Cs2InBiI6 (R-3)

The starting structure is a calculated one from the Alexandria database (agm004933290).

The geometry is from r2SCAN (our DFT code, 500 eV cutoff) under symmetry constraints. Single-point runs followed with the hybrid HSE06 (VASP). Values from PBEsol (our DFT code) follow a separate relaxation.

Computing times, on virtual CPUs of a shared Intel Xeon server
Method | k-points | One run
r2SCAN (our DFT code) | 4×4×4 | 3.3 min on 2 CPUs
PBEsol (our DFT code) | 4×4×4 | 5.4 min on 1 CPU
MS-B86bl (VASP) | 4×4×4 | not given
HSE06 (VASP) | 2×2×2 | not given
revM06 (VASP) | 2×2×2 | not given
One run is the wall time to compute the 10-atom cell from scratch, at fixed geometry with those k-points, plus any analysis of its bands, orbitals and charges, which differs between methods.

Spin-orbit coupling is left out of the properties listed below, though the crystal holds Bi and I. The formation energy's elemental references include the I2 molecule.

Method | Band gap (eV) | Formation energy (eV/atom) | Volume per atom (Å³) | Harmonic-mean electron mass (m_e)
r2SCAN | 0.86 | −1.206 | 49.41 | 0.164
HSE06 | 1.08 | n/a | n/a | n/a
PBEsol | 0.46 | −1.100 | 46.96 | n/a

In r2SCAN the gap is direct; the valence edge is mainly I p and In s; the conduction edge is mainly Bi p and In p. revM06 typically makes a semiconductor's gap 1.3 eV too wide. The hybrid revM06 in the program VASP disagrees on the band gap, giving 2.46 eV.

At 0 K, r2SCAN finds a vibration that is very soft or unstable.

The crystal is trigonal (R-3). Its primitive cell in JSON:
{"lattice_angstrom": [[4.4926, 2.5938, 7.0668], [-4.4926, 2.5938, 7.0668], [0.0, -5.1876, 7.0668]], "species": ["In", "I", "I", "I", "I", "I", "I", "Cs", "Cs", "Bi"], "fractional": [[0.5, 0.5, 0.5], [0.7629, 0.187, 0.2991], [0.2371, 0.813, 0.7009], [0.2991, 0.7629, 0.187], [0.7009, 0.2371, 0.813], [0.187, 0.2991, 0.7629], [0.813, 0.7009, 0.2371], [0.2475, 0.2475, 0.2475], [0.7525, 0.7525, 0.7525], [0.0, 0.0, 0.0]]}